Monoclinic Li4IrO4 from first principles

This crystal was derived from Cs4IrO4 (C2/m) by replacing Cs by Li.

r2SCAN: meta-GGA DFT (our DFT code), gave the structure
HSE06: hybrid DFT (our DFT code), relaxed for itself
PBEsol: plane-wave DFT (our DFT code), relaxed for itself

Computing times, on virtual CPUs of a shared Intel Xeon server
Method | k-points | One run
r2SCAN (our DFT code) | 6×6×6 | 2.6 min on 1 CPU
PBEsol (our DFT code) | 6×6×6 | 74 s on 1 CPU
r2SCAN (our DFT code, second run) | 6×6×6 | 69 s on 1 CPU
HSE06 (our DFT code) | 6×6×6 | 2.1 min on 4 CPUs
One run is the wall time to compute the 9-atom cell from scratch, at fixed geometry with those k-points, plus any analysis of its bands, orbitals and charges, which differs between methods.

A machine-learned potential finds that this structure, once disturbed, distorts and gains at least 96 meV per atom. Spin-orbit coupling is left out of the properties listed below, though the crystal holds Ir. Bulk Li4IrO4 was computed with parallel spins. At its relaxed geometry under PBEsol, the lower of two antiparallel starts ends about 30 meV per magnetic atom lower, so the moment, gap and stability given are not the ground state's.

data_Li4IrO4
_symmetry_space_group_name_H-M 'C2/m'
_symmetry_Int_Tables_number 12
_cell_length_a 8.215
_cell_length_b 5.422
_cell_length_c 5.239
_cell_angle_alpha 90
_cell_angle_beta 111.14
_cell_angle_gamma 90
loop_
_atom_site_label
_atom_site_fract_x
_atom_site_fract_y
_atom_site_fract_z
O1 0.1634 0.2388 0.2057
Li1 0.248 0 0.5268
Li2 0.3372 0 0.0468
Ir1 0 0 0

At 0 K, r2SCAN finds it unstable in this magnetic order.

Band gap (eV): r2SCAN gives 0.94, HSE06 gives 2.24, PBEsol gives 0.21
Formation energy (eV/atom): r2SCAN gives −1.547, HSE06 gives −1.453, PBEsol gives −1.422
Spin moment per atom (μB): r2SCAN gives 0.33, HSE06 gives 0.33, PBEsol gives 0.33
Volume per atom (Å³): r2SCAN gives 12.09, HSE06 gives 12.56, PBEsol gives 11.91

In r2SCAN the valence edge is mainly O p and Ir d; the conduction edge is mainly Ir d and O p. In Quantum ESPRESSO, PBEsol gives a band gap of 0.30 eV (while in our DFT code it gives 0.21 eV). The machine-learned potential MACE-MPA-0 has no result, as it relaxes the crystal to another structure.